Crystal record: Ba4SrCdO6 (Pmmm)

Ba4SrCdO6 was built from Sr5CdO6 (Pmmm; itself made from SrO by substitution) by replacing 80% of the Sr by Ba in an ordered pattern.

VASP relaxed the cell in PBEsol, with PBE PAW potentials (O, Sr_sv, Cd, Ba_sv_GW), a 520 eV cutoff, Gaussian smearing of 0.02 eV. A copy was also relaxed with the machine-learned potential SevenNet-l3i5.

Computing times, on virtual CPUs of a shared server
Method | k-points | One run
PBEsol (VASP) | 7×5×3 | 4.5 min on 2 CPUs
SevenNet-l3i5 | n/a | under 1 s on 1 CPU
One run is the wall time to compute the 12-atom cell from scratch, at fixed geometry with those k-points, plus any analysis of its bands, orbitals and charges, which differs between methods.

A machine-learned potential finds that this structure, once disturbed, distorts and gains at least 12 meV per atom.

data_Ba4SrCdO6
_symmetry_space_group_name_H-M 'Pmmm'
_symmetry_Int_Tables_number 47
_cell_length_a 3.718
_cell_length_b 5.344
_cell_length_c 11.242
_cell_angle_alpha 90
_cell_angle_beta 90
_cell_angle_gamma 90
loop_
_atom_site_label
_atom_site_fract_x
_atom_site_fract_y
_atom_site_fract_z
O1 0 0 0.3568
O2 0.5 0.5 0.1559
O3 0 0 0
O4 0.5 0.5 0.5
Ba1 0 0.5 0.3416
Ba2 0.5 0 0.1713
Sr1 0 0.5 0
Cd1 0.5 0 0.5

Ba has 6 O at 2.57 to 2.80 Å; Sr has 6 O at 2.55 to 2.67 Å; Cd has 6 O at 2.46 to 2.67 Å.

At 0 K, SevenNet-l3i5 finds it unstable, with imaginary vibration at the zone centre (down to 147i cm⁻¹).

Property | Method and value
Band gap (eV) | PBEsol gives 1.77
Formation energy (eV/atom) | PBEsol gives −2.372, SevenNet-l3i5 gives −2.248
Volume per atom (Å³) | PBEsol gives 18.62, SevenNet-l3i5 gives 19.81
Harmonic-mean electron mass (m_e) | PBEsol gives 0.436

In PBEsol the gap is nearly direct; the valence edge is mainly O p; the conduction edge is mainly Cd s and O p.